Cs3Rb3Cl2Br4 (C2)

This crystal was derived from Cs3ClBr2 (Immm) by replacing 50% of the Cs by Rb in an ordered pattern.

How was it computed?
We optimised the atoms and lattice with plane-wave HSE06, keeping the symmetry. For comparison we relaxed it with r2SCAN and the machine-learned potential MACE-MPA-0.

Computing times, on virtual CPUs of a shared AMD EPYC server
Method | k-points | One run
HSE06 | 4×3×4 | 94 s on 4 CPUs
r2SCAN | 4×3×4 | 2.2 min on 1 CPU
r2SCAN+D3(BJ) | 4×3×4 | 75 s on 1 CPU
HSE12 | 2×2×2 | 80 s on 1 CPU
MACE-MPA-0 | n/a | under 1 s on 1 CPU
One run is the wall time to compute the 12-atom cell from scratch, at fixed geometry with those k-points, plus any analysis of its bands, orbitals and charges, which differs between methods. Semilocal runs correct the energies, forces and stresses of HSE12 for a coarse k-mesh, and a single run's time leaves them out.

The formation energy's elemental references include the Br2 molecule.

Where are the atoms?
The crystal is monoclinic (C2). Its primitive cell in extended XYZ format, in Å:
12
Lattice="4.988 7.056 0 -4.9847 7.0537 0 -2.494 -3.528 7.5051" pbc="T T T"
Cl 0.057 3.536 0.064
Cl -0.054 10.574 0.064
Br 2.538 7.068 2.583
Br -2.535 7.041 2.583
Br -0.008 3.444 4.855
Br -4.976 3.61 4.855
Cs 2.494 3.528 7.481
Cs 0.002 7.055 0.003
Cs 0.002 7.055 5.134
Rb 0 0 5.111
Rb 2.494 3.528 2.396
Rb -2.492 3.527 2.396

Cs has 4 Br at 3.58 to 3.64 and 2 Cl at 3.52 to 3.54 Å; Rb has 4 Br at 3.45 to 3.55 and 2 Cl at 3.37 to 3.46 Å.

What does the calculation predict?
Property | HSE06 | r2SCAN | MACE-MPA-0
Band gap (eV) | 5.48 | 4.95 | n/a
Formation energy (eV/atom) | −1.988 | −2.138 | −1.948
Volume per atom (Å³) | 44.00 | 43.18 | 44.20
Bulk modulus (GPa) | n/a | n/a | 12
Harmonic-mean electron mass (m_e) | n/a | 0.400 | n/a
Shear modulus (GPa) | n/a | n/a | 6

In HSE06 the gap is direct in this ordered cell.

What is known of its stability?
At 0 K, HSE06 finds no imaginary vibration at the zone centre. Its HSE06 energy of mixing from Cs3ClBr2 and Rb3ClBr2 in the Immm structure is +5 meV/atom.